Relaxed structures: BaSnO3

Films of BaSnO3 were cut with (001) or (010) faces. Each has the bulk's composition, and bare surfaces. Indices refer to the conventional cell of the ordered crystal (C2/c). The in-plane lattice was held at the bulk's, and all atoms relaxed.

BaSnO3 (C2/c), relaxed in r2SCAN (VASP):
{"group": "C2/c", "cell": {"a": 11.545, "b": 10.497, "c": 5.522, "beta": 92.69}, "sites": [["Ba", "8f", 0.2063, 0.1087, 0.2907], ["O", "8f", 0.0931, 0.4265, 0.9279], ["O", "8f", 0.0939, 0.2955, 0.4481], ["O", "8f", 0.1294, 0.1315, 0.8502], ["Sn", "4e", 0, 0.2491, 0.75], ["Sn", "4e", 0, 0.4246, 0.25]]}

BaSnO3 (C2/c), relaxed in PBEsol (Quantum ESPRESSO):
{"group": "C2/c", "cell": {"a": 11.507, "b": 10.434, "c": 5.534, "beta": 93.16}, "sites": [["Ba", "8f", 0.2074, 0.1084, 0.2893], ["O", "8f", 0.0942, 0.4256, 0.9297], ["O", "8f", 0.0953, 0.2945, 0.4497], ["O", "8f", 0.1309, 0.1293, 0.8499], ["Sn", "4e", 0, 0.2475, 0.75], ["Sn", "4e", 0, 0.4243, 0.25]]}

The (001) surface of BaSnO3 (C2/c), 11.0 Å film, relaxed in r2SCAN (VASP):
40
Lattice="7.8022 0.02 0 -0.7608 7.7651 0 0 0 23.4842" pbc="T T F"
O 4.574 5.743 6.43
O 2.071 3.807 6.725
Ba 7.209 5.115 6.99
Ba 4.763 0.537 7.106
O 7.148 2.47 7.161
O 2.025 0.367 7.472
Sn 1.269 2.171 7.581
Sn 3.76 4.517 7.726
O 3.771 2.682 8.688
O 5.559 4.858 8.844
O 2.736 5.209 9.328
O 4.549 7.765 9.398
O 1.064 2.646 9.522
Ba 6.328 2.462 10.081
Ba 1.497 7.4 10.163
Sn 2.733 3.418 10.418
Sn 5.071 6.114 10.398
O 6.926 6.424 10.999
O 4.526 4.157 11.36
O 2.741 1.767 11.633
O 3.618 6.635 11.851
O 1.834 4.245 12.124
O 7.235 1.998 12.485
Sn 1.289 2.288 13.087
Sn 3.626 4.984 13.067
Ba 4.863 1.002 13.321
Ba 0.032 5.94 13.403
O 5.296 5.756 13.962
O 1.81 0.637 14.087
O 3.624 3.193 14.156
O 0.801 3.544 14.641
O 2.588 5.72 14.796
Sn 2.599 3.886 15.758
Sn 5.09 6.231 15.903
O 5.095 0.27 16.012
O 7.014 5.952 16.323
Ba 2.357 0.1 16.379
Ba 6.952 3.308 16.494
O 4.288 4.595 16.759
O 1.786 2.659 17.054

The (001) surface of BaSnO3 (C2/c), 11.0 Å film, relaxed in PBEsol (Quantum ESPRESSO):
40
Lattice="7.7666 0.0098 0 -0.7674 7.7286 0 0 0 23.4842" pbc="T T F"
O 4.579 5.726 6.43
O 2.039 3.817 6.717
Ba 7.181 5.03 6.976
Ba 4.771 0.527 7.106
O 7.127 2.42 7.172
O 2.064 0.345 7.473
Sn 1.299 2.149 7.593
Sn 3.745 4.502 7.722
O 3.736 2.647 8.659
O 5.555 4.807 8.846
O 2.731 5.195 9.337
O 5.285 0.011 9.404
O 1.047 2.605 9.541
Ba 6.295 2.434 10.081
Ba 1.492 7.37 10.151
Sn 2.722 3.395 10.421
Sn 5.053 6.082 10.396
O 6.912 6.396 10.999
O 4.52 4.123 11.363
O 2.741 1.742 11.64
O 3.578 6.612 11.844
O 1.8 4.23 12.121
O 7.174 1.967 12.486
Sn 1.267 2.271 13.088
Sn 3.597 4.958 13.064
Ba 4.828 0.983 13.334
Ba 0.024 5.919 13.403
O 5.272 5.748 13.943
O 1.802 0.613 14.08
O 3.588 3.158 14.148
O 0.764 3.547 14.638
O 2.583 5.707 14.825
Sn 2.575 3.851 15.762
Sn 5.02 6.204 15.892
O 5.023 0.28 16.011
O 6.959 5.943 16.312
Ba 2.316 0.097 16.378
Ba 6.904 3.333 16.508
O 4.281 4.536 16.767
O 1.74 2.627 17.054

The (010) surface of BaSnO3 (C2/c), 10.4 Å film, relaxed in r2SCAN (VASP):
40
Lattice="5.5219 0.022 0 -0.5884 11.5311 0 0 0 21.8475" pbc="T T F"
O 2.74 4.774 6.389
O 4.955 6.79 6.389
Sn 1.086 5.771 6.681
Ba 4.039 2.484 6.81
Ba 3.655 9.08 6.81
O 1.919 1.512 7.2
O 0.254 10.03 7.2
O -0.022 4.545 7.784
O 2.194 6.997 7.784
Sn 3.847 5.782 8.196
Sn 1.38 0.006 8.335
O 5.138 1.144 8.75
O 2.556 10.42 8.75
O 3.269 4.319 9.434
O 4.425 7.245 9.434
Ba 0.955 3.326 9.789
Ba 1.218 8.216 9.789
Sn 4.141 0.017 10.093
O 2.3 1.07 10.175
O -0.128 10.473 10.175
O 5.061 1.081 11.672
O 2.633 10.484 11.672
Sn 1.38 0.006 11.755
Ba 3.716 3.337 12.058
Ba 3.979 8.227 12.058
O 0.508 4.308 12.414
O 1.664 7.234 12.414
O 2.377 1.133 13.097
O -0.205 10.409 13.097
Sn 4.141 0.017 13.513
Sn 1.086 5.771 13.652
O 2.739 4.556 14.064
O 4.955 7.008 14.064
O 4.68 1.523 14.648
O 3.015 10.041 14.648
Ba 1.278 2.473 15.038
Ba 0.894 9.069 15.038
Sn 3.847 5.782 15.166
O -0.021 4.763 15.458
O 2.194 6.779 15.458

The (010) surface of BaSnO3 (C2/c), 10.4 Å film, relaxed in PBEsol (Quantum ESPRESSO):
40
Lattice="5.5336 0.0004 0 -0.6346 11.4894 0 0 0 21.8475" pbc="T T F"
O 2.727 4.75 6.421
O 4.939 6.74 6.421
Sn 1.066 5.745 6.724
Ba 4.025 2.486 6.853
Ba 3.64 9.004 6.853
O 1.892 1.528 7.213
O 0.24 9.962 7.213
O -0.041 4.513 7.828
O 2.173 6.977 7.828
Sn 3.833 5.745 8.23
Sn 1.383 0 8.333
O 5.145 1.134 8.748
O 2.521 10.356 8.748
O 3.274 4.258 9.458
O 4.392 7.232 9.458
Ba 0.952 3.289 9.804
Ba 1.18 8.201 9.804
Sn 4.15 0 10.094
O 2.31 1.069 10.175
O -0.178 10.421 10.175
O 5.077 1.069 11.673
O 2.589 10.421 11.673
Sn 1.383 0 11.754
Ba 3.719 3.289 12.043
Ba 3.947 8.201 12.043
O 0.507 4.258 12.389
O 1.625 7.232 12.389
O 2.378 1.134 13.099
O -0.246 10.356 13.099
Sn 4.15 0 13.514
Sn 1.066 5.745 13.617
O 2.726 4.513 14.02
O 4.94 6.977 14.02
O 4.659 1.528 14.635
O 3.007 9.962 14.635
Ba 1.259 2.486 14.994
Ba 0.874 9.004 14.994
Sn 3.833 5.745 15.123
O -0.04 4.75 15.426
O 2.172 6.74 15.426
